Relaxed structures: C6H14AgN4O12

Biaxial strain was applied to C6H14AgN4O12 in the (001) plane. Positive strain is tensile. The atoms and the rest of the lattice relaxed, so that the only stress is the imposed one.

C6H14AgN4O12 (P-1), -1% biaxial strain in the (001) plane, relaxed in r2SCAN+D3(BJ):
{"group": "P-1", "cell": {"a": 5.178, "b": 6.682, "c": 10.4, "alpha": 76.63, "beta": 86.37, "gamma": 71.22}, "sites": [["Ag", "1a", 0, 0, 0], ["C", "2i", 0.0461, 0.6714, 0.2618], ["C", "2i", 0.243, 0.1721, 0.7236], ["C", "2i", 0.3767, 0.8548, 0.4323], ["H", "2i", 0.1408, 0.84, 0.5942], ["H", "2i", 0.1943, 0.578, 0.888], ["H", "2i", 0.2245, 0.2844, 0.0316], ["H", "2i", 0.2321, 0.1273, 0.1779], ["H", "2i", 0.2339, 0.3719, 0.5448], ["H", "2i", 0.4863, 0.6712, 0.6181], ["H", "2i", 0.4965, 0.4156, 0.8771], ["N", "2i", 0.3294, 0.7754, 0.5581], ["N", "2i", 0.3577, 0.2407, 0.6081], ["O", "2i", 0.1187, 0.2098, 0.0991], ["O", "2i", 0.1435, 0.5157, 0.3546], ["O", "2i", 0.1663, 0.7134, 0.1539], ["O", "2i", 0.2044, 0.9958, 0.3553], ["O", "2i", 0.307, 0.427, 0.8989], ["O", "2i", 0.3448, 0.0075, 0.8073]]}

C6H14AgN4O12 (P-1), -1% biaxial strain in the (001) plane, relaxed in rVV10:
{"group": "P-1", "cell": {"a": 5.235, "b": 6.747, "c": 10.52, "alpha": 76.46, "beta": 86.09, "gamma": 70.55}, "sites": [["Ag", "1a", 0, 0, 0], ["C", "2i", 0.0476, 0.6687, 0.2628], ["C", "2i", 0.2423, 0.1739, 0.723], ["C", "2i", 0.3752, 0.8555, 0.4321], ["H", "2i", 0.1379, 0.8442, 0.594], ["H", "2i", 0.1869, 0.58, 0.8864], ["H", "2i", 0.2278, 0.2846, 0.0295], ["H", "2i", 0.2337, 0.3734, 0.5441], ["H", "2i", 0.2401, 0.1259, 0.1762], ["H", "2i", 0.4849, 0.6733, 0.6182], ["H", "2i", 0.4941, 0.419, 0.8749], ["N", "2i", 0.3276, 0.7782, 0.5579], ["N", "2i", 0.3579, 0.2418, 0.608], ["O", "2i", 0.1234, 0.21, 0.0981], ["O", "2i", 0.1472, 0.5127, 0.3561], ["O", "2i", 0.1688, 0.7085, 0.1548], ["O", "2i", 0.2019, 0.9967, 0.3542], ["O", "2i", 0.3041, 0.4285, 0.8961], ["O", "2i", 0.345, 0.008, 0.8068]]}

C6H14AgN4O12 (P-1), +1% biaxial strain in the (001) plane, relaxed in r2SCAN+D3(BJ):
{"group": "P-1", "cell": {"a": 5.282, "b": 6.818, "c": 10.213, "alpha": 76.94, "beta": 86.26, "gamma": 71.21}, "sites": [["Ag", "1a", 0, 0, 0], ["C", "2i", 0.0436, 0.6747, 0.2621], ["C", "2i", 0.2427, 0.1734, 0.7235], ["C", "2i", 0.3815, 0.8524, 0.4345], ["H", "2i", 0.1477, 0.8344, 0.5979], ["H", "2i", 0.2025, 0.5716, 0.8912], ["H", "2i", 0.2165, 0.1265, 0.1847], ["H", "2i", 0.2193, 0.2796, 0.0375], ["H", "2i", 0.2368, 0.3689, 0.5422], ["H", "2i", 0.4851, 0.6681, 0.6225], ["H", "2i", 0.4956, 0.4095, 0.8809], ["N", "2i", 0.3334, 0.7723, 0.5618], ["N", "2i", 0.3575, 0.2409, 0.6067], ["O", "2i", 0.1103, 0.2089, 0.1034], ["O", "2i", 0.1381, 0.5209, 0.3552], ["O", "2i", 0.1649, 0.7188, 0.1538], ["O", "2i", 0.2125, 0.9927, 0.358], ["O", "2i", 0.3093, 0.4229, 0.9029], ["O", "2i", 0.3425, 0.013, 0.8085]]}

C6H14AgN4O12 (P-1), +1% biaxial strain in the (001) plane, relaxed in rVV10:
{"group": "P-1", "cell": {"a": 5.34, "b": 6.884, "c": 10.313, "alpha": 76.86, "beta": 86.05, "gamma": 70.54}, "sites": [["Ag", "1a", 0, 0, 0], ["C", "2i", 0.0451, 0.6724, 0.2631], ["C", "2i", 0.2419, 0.1747, 0.7229], ["C", "2i", 0.3799, 0.8535, 0.4343], ["H", "2i", 0.1439, 0.8387, 0.5974], ["H", "2i", 0.1959, 0.5725, 0.89], ["H", "2i", 0.2201, 0.1265, 0.1846], ["H", "2i", 0.2225, 0.2797, 0.0364], ["H", "2i", 0.237, 0.3701, 0.5414], ["H", "2i", 0.4828, 0.67, 0.6227], ["H", "2i", 0.494, 0.4115, 0.8791], ["N", "2i", 0.3308, 0.775, 0.5616], ["N", "2i", 0.3579, 0.2415, 0.6065], ["O", "2i", 0.113, 0.2103, 0.103], ["O", "2i", 0.1419, 0.5178, 0.3564], ["O", "2i", 0.1677, 0.7149, 0.1548], ["O", "2i", 0.2098, 0.9945, 0.3571], ["O", "2i", 0.3073, 0.4233, 0.9009], ["O", "2i", 0.3424, 0.0128, 0.8077]]}

C6H14AgN4O12 (P-1), +2% biaxial strain in the (001) plane, relaxed in r2SCAN+D3(BJ):
{"group": "P-1", "cell": {"a": 5.335, "b": 6.886, "c": 10.133, "alpha": 77.04, "beta": 86.17, "gamma": 71.21}, "sites": [["Ag", "1a", 0, 0, 0], ["C", "2i", 0.0426, 0.6763, 0.2623], ["C", "2i", 0.2421, 0.1739, 0.7235], ["C", "2i", 0.3841, 0.8513, 0.4354], ["H", "2i", 0.1512, 0.8312, 0.5995], ["H", "2i", 0.2058, 0.5696, 0.892], ["H", "2i", 0.2129, 0.126, 0.1864], ["H", "2i", 0.2168, 0.278, 0.039], ["H", "2i", 0.2376, 0.3674, 0.541], ["H", "2i", 0.4847, 0.6663, 0.6242], ["H", "2i", 0.4945, 0.4077, 0.8818], ["N", "2i", 0.3354, 0.7705, 0.5633], ["N", "2i", 0.3569, 0.2408, 0.6059], ["O", "2i", 0.108, 0.2083, 0.1046], ["O", "2i", 0.1356, 0.5233, 0.3554], ["O", "2i", 0.1644, 0.7213, 0.1538], ["O", "2i", 0.217, 0.9911, 0.3592], ["O", "2i", 0.3097, 0.4222, 0.9037], ["O", "2i", 0.3409, 0.0155, 0.809]]}

C6H14AgN4O12 (P-1), +2% biaxial strain in the (001) plane, relaxed in rVV10:
{"group": "P-1", "cell": {"a": 5.393, "b": 6.952, "c": 10.225, "alpha": 76.97, "beta": 85.97, "gamma": 70.54}, "sites": [["Ag", "1a", 0, 0, 0], ["C", "2i", 0.044, 0.6745, 0.2634], ["C", "2i", 0.2415, 0.1748, 0.7227], ["C", "2i", 0.3822, 0.8527, 0.4353], ["H", "2i", 0.1468, 0.8358, 0.599], ["H", "2i", 0.1992, 0.5703, 0.8906], ["H", "2i", 0.2155, 0.127, 0.1866], ["H", "2i", 0.2197, 0.2787, 0.038], ["H", "2i", 0.2383, 0.3684, 0.5401], ["H", "2i", 0.4815, 0.6682, 0.6247], ["H", "2i", 0.4931, 0.4093, 0.8801], ["N", "2i", 0.3322, 0.7732, 0.5632], ["N", "2i", 0.3576, 0.2411, 0.6056], ["O", "2i", 0.11, 0.2106, 0.1044], ["O", "2i", 0.1395, 0.5206, 0.3567], ["O", "2i", 0.1672, 0.7181, 0.1548], ["O", "2i", 0.214, 0.9935, 0.3583], ["O", "2i", 0.3078, 0.4222, 0.9016], ["O", "2i", 0.341, 0.0149, 0.8082]]}

C6H14AgN4O12 (P-1), +2% biaxial strain in the (001) plane, other dimensions held, relaxed in r2SCAN+D3(BJ):
{"group": "P-1", "cell": {"a": 5.335, "b": 6.885, "c": 10.317, "alpha": 76.48, "beta": 86.23, "gamma": 71.22}, "sites": [["Ag", "1a", 0, 0, 0], ["C", "2i", 0.0424, 0.6777, 0.2628], ["C", "2i", 0.2426, 0.1723, 0.7243], ["C", "2i", 0.3847, 0.8537, 0.4327], ["H", "2i", 0.1548, 0.8335, 0.5954], ["H", "2i", 0.2072, 0.5689, 0.8922], ["H", "2i", 0.2113, 0.1258, 0.1837], ["H", "2i", 0.2168, 0.277, 0.0379], ["H", "2i", 0.237, 0.3659, 0.5435], ["H", "2i", 0.4882, 0.6684, 0.6195], ["H", "2i", 0.4945, 0.4069, 0.8811], ["N", "2i", 0.3384, 0.7737, 0.5594], ["N", "2i", 0.3568, 0.239, 0.6081], ["O", "2i", 0.1072, 0.2076, 0.1025], ["O", "2i", 0.1365, 0.5259, 0.3562], ["O", "2i", 0.1629, 0.7218, 0.1553], ["O", "2i", 0.2163, 0.9931, 0.3571], ["O", "2i", 0.3103, 0.4211, 0.9037], ["O", "2i", 0.3419, 0.0141, 0.8097]]}

C6H14AgN4O12 (P-1), +2% biaxial strain in the (001) plane, other dimensions held, relaxed in rVV10:
{"group": "P-1", "cell": {"a": 5.393, "b": 6.952, "c": 10.398, "alpha": 76.65, "beta": 86.13, "gamma": 70.55}, "sites": [["Ag", "1a", 0, 0, 0], ["C", "2i", 0.0439, 0.6762, 0.2637], ["C", "2i", 0.242, 0.1732, 0.7236], ["C", "2i", 0.3829, 0.8552, 0.4327], ["H", "2i", 0.1508, 0.8377, 0.595], ["H", "2i", 0.2006, 0.569, 0.8913], ["H", "2i", 0.2136, 0.127, 0.1845], ["H", "2i", 0.2196, 0.2775, 0.0377], ["H", "2i", 0.2372, 0.3664, 0.5429], ["H", "2i", 0.4855, 0.6701, 0.6198], ["H", "2i", 0.4931, 0.4078, 0.88], ["N", "2i", 0.3356, 0.7763, 0.5593], ["N", "2i", 0.3572, 0.2391, 0.6078], ["O", "2i", 0.109, 0.21, 0.1028], ["O", "2i", 0.1405, 0.5236, 0.357], ["O", "2i", 0.1658, 0.7189, 0.1563], ["O", "2i", 0.2135, 0.9956, 0.3566], ["O", "2i", 0.3085, 0.4206, 0.9024], ["O", "2i", 0.3422, 0.0137, 0.8087]]}
